Relaxed structures: HfTiV2O8

Biaxial strain was applied to HfTiV2O8 in the (010) plane. Positive strain is tensile. Indices refer to the conventional cell of the ordered crystal (Pm). The atoms and the rest of the lattice relaxed, so that the only stress is the imposed one.

HfTiV2O8 (Pm), +0.8% biaxial strain in the (010) plane, spin-polarized, relaxed in PBEsol (VASP):
{"group": "Pm", "cell": {"a": 6.068, "b": 3.762, "c": 8.992, "beta": 90.65}, "sites": [["Hf", "1b", 0.5063, 0.5, 0.863], ["O", "1a", 0.0272, 0, 0.5778], ["O", "1a", 0.2447, 0, 0.2556], ["O", "1a", 0.5522, 0, 0.9342], ["O", "1a", 0.7335, 0, 0.2503], ["O", "1b", 0.2388, 0.5, 0.7489], ["O", "1b", 0.4631, 0.5, 0.0933], ["O", "1b", 0.7584, 0.5, 0.7239], ["O", "1b", 0.9825, 0.5, 0.4147], ["Ti", "1a", 0.9982, 0, 0.3628], ["V", "1a", 0.4934, 0, 0.1482], ["V", "1b", 0.0016, 0.5, 0.6272]]}

HfTiV2O8 (Pm), +1.6% biaxial strain in the (010) plane, spin-polarized, relaxed in PBEsol (VASP):
{"group": "Pm", "cell": {"a": 6.117, "b": 3.736, "c": 9.063, "beta": 90.65}, "sites": [["Hf", "1b", 0.5091, 0.5, 0.8621], ["O", "1a", 0.0308, 0, 0.5763], ["O", "1a", 0.241, 0, 0.2562], ["O", "1a", 0.5553, 0, 0.9358], ["O", "1a", 0.7295, 0, 0.2494], ["O", "1b", 0.2455, 0.5, 0.746], ["O", "1b", 0.4572, 0.5, 0.0915], ["O", "1b", 0.7657, 0.5, 0.7278], ["O", "1b", 0.9753, 0.5, 0.4163], ["Ti", "1a", 0.9955, 0, 0.3617], ["V", "1a", 0.4904, 0, 0.1486], ["V", "1b", 0.0047, 0.5, 0.6283]]}

HfTiV2O8 (Pm), +2.4% biaxial strain in the (010) plane, spin-polarized, relaxed in PBEsol (VASP):
{"group": "Pm", "cell": {"a": 6.165, "b": 3.71, "c": 9.135, "beta": 90.65}, "sites": [["Hf", "1b", 0.5104, 0.5, 0.8611], ["O", "1a", 0.0339, 0, 0.5752], ["O", "1a", 0.2392, 0, 0.2569], ["O", "1a", 0.5578, 0, 0.9369], ["O", "1a", 0.7273, 0, 0.2484], ["O", "1b", 0.2483, 0.5, 0.7454], ["O", "1b", 0.4536, 0.5, 0.0898], ["O", "1b", 0.7692, 0.5, 0.7293], ["O", "1b", 0.9707, 0.5, 0.4179], ["Ti", "1a", 0.9944, 0, 0.3606], ["V", "1a", 0.4891, 0, 0.149], ["V", "1b", 0.0061, 0.5, 0.6294]]}

HfTiV2O8 (Pm), +2.4% biaxial strain in the (010) plane, other dimensions held, spin-polarized, relaxed in PBEsol (VASP):
{"group": "Pm", "cell": {"a": 6.165, "b": 3.782, "c": 9.135, "beta": 90.65}, "sites": [["Hf", "1b", 0.506, 0.5, 0.8615], ["O", "1a", 0.0208, 0, 0.5759], ["O", "1a", 0.2449, 0, 0.2559], ["O", "1a", 0.5363, 0, 0.9347], ["O", "1a", 0.7337, 0, 0.2491], ["O", "1b", 0.245, 0.5, 0.7425], ["O", "1b", 0.4689, 0.5, 0.0922], ["O", "1b", 0.7661, 0.5, 0.7317], ["O", "1b", 0.9839, 0.5, 0.417], ["Ti", "1a", 0.9985, 0, 0.3618], ["V", "1a", 0.4936, 0, 0.1492], ["V", "1b", 0.0023, 0.5, 0.6285]]}
